Relaxed structures: BaSrF4

Biaxial strain was applied to BaSrF4 in the (001) plane. Positive strain is tensile. The atoms and the rest of the lattice relaxed, so that the only stress is the imposed one.

BaSrF4 (P4/nmm), relaxed in LDA (SIESTA):
{"group": "P4/nmm", "origin": 2, "cell": {"a": 4.117, "c": 11.754}, "sites": [["Ba", "2c", 0.25, 0.25, 0.6328], ["F", "2a", 0.25, 0.75, 0], ["F", "2b", 0.25, 0.75, 0.5], ["F", "4f", 0.25, 0.75, 0.2344], ["Sr", "2c", 0.25, 0.25, 0.1169]]}

BaSrF4 (P4/nmm), -0.5% biaxial strain in the (001) plane, relaxed in PBEsol (VASP):
{"group": "P4/nmm", "origin": 2, "cell": {"a": 4.175, "c": 12.023}, "sites": [["Ba", "2c", 0.25, 0.25, 0.6322], ["F", "2a", 0.25, 0.75, 0], ["F", "2b", 0.25, 0.75, 0.5], ["F", "4f", 0.25, 0.75, 0.236], ["Sr", "2c", 0.25, 0.25, 0.1177]]}

BaSrF4 (P4/nmm), -0.5% biaxial strain in the (001) plane, relaxed in LDA (SIESTA):
{"group": "P4/nmm", "origin": 2, "cell": {"a": 4.097, "c": 11.807}, "sites": [["Ba", "2c", 0.25, 0.25, 0.6329], ["F", "2a", 0.25, 0.75, 0], ["F", "2b", 0.25, 0.75, 0.5], ["F", "4f", 0.25, 0.75, 0.2343], ["Sr", "2c", 0.25, 0.25, 0.1169]]}

BaSrF4 (P4/nmm), +0.5% biaxial strain in the (001) plane, relaxed in PBEsol (VASP):
{"group": "P4/nmm", "origin": 2, "cell": {"a": 4.217, "c": 11.924}, "sites": [["Ba", "2c", 0.25, 0.25, 0.632], ["F", "2a", 0.25, 0.75, 0], ["F", "2b", 0.25, 0.75, 0.5], ["F", "4f", 0.25, 0.75, 0.2363], ["Sr", "2c", 0.25, 0.25, 0.1178]]}

BaSrF4 (P4/nmm), +0.5% biaxial strain in the (001) plane, relaxed in LDA (SIESTA):
{"group": "P4/nmm", "origin": 2, "cell": {"a": 4.138, "c": 11.699}, "sites": [["Ba", "2c", 0.25, 0.25, 0.6327], ["F", "2a", 0.25, 0.75, 0], ["F", "2b", 0.25, 0.75, 0.5], ["F", "4f", 0.25, 0.75, 0.2346], ["Sr", "2c", 0.25, 0.25, 0.117]]}

BaSrF4 (P4/nmm), +1% biaxial strain in the (001) plane, relaxed in PBEsol (VASP):
{"group": "P4/nmm", "origin": 2, "cell": {"a": 4.238, "c": 11.875}, "sites": [["Ba", "2c", 0.25, 0.25, 0.632], ["F", "2a", 0.25, 0.75, 0], ["F", "2b", 0.25, 0.75, 0.5], ["F", "4f", 0.25, 0.75, 0.2365], ["Sr", "2c", 0.25, 0.25, 0.1179]]}

BaSrF4 (P4/nmm), +1% biaxial strain in the (001) plane, relaxed in LDA (SIESTA):
{"group": "P4/nmm", "origin": 2, "cell": {"a": 4.158, "c": 11.645}, "sites": [["Ba", "2c", 0.25, 0.25, 0.6327], ["F", "2a", 0.25, 0.75, 0], ["F", "2b", 0.25, 0.75, 0.5], ["F", "4f", 0.25, 0.75, 0.2347], ["Sr", "2c", 0.25, 0.25, 0.117]]}

BaSrF4 (P4/nmm), +1% biaxial strain in the (001) plane, other dimensions held, relaxed in PBEsol (VASP):
{"group": "P4/nmm", "origin": 2, "cell": {"a": 4.238, "c": 11.973}, "sites": [["Ba", "2c", 0.25, 0.25, 0.632], ["F", "2a", 0.25, 0.75, 0], ["F", "2b", 0.25, 0.75, 0.5], ["F", "4f", 0.25, 0.75, 0.2365], ["Sr", "2c", 0.25, 0.25, 0.1179]]}

BaSrF4 (P4/nmm), +1% biaxial strain in the (001) plane, other dimensions held, relaxed in LDA (SIESTA):
{"group": "P4/nmm", "origin": 2, "cell": {"a": 4.158, "c": 11.754}, "sites": [["Ba", "2c", 0.25, 0.25, 0.6326], ["F", "2a", 0.25, 0.75, 0], ["F", "2b", 0.25, 0.75, 0.5], ["F", "4f", 0.25, 0.75, 0.2348], ["Sr", "2c", 0.25, 0.25, 0.1171]]}
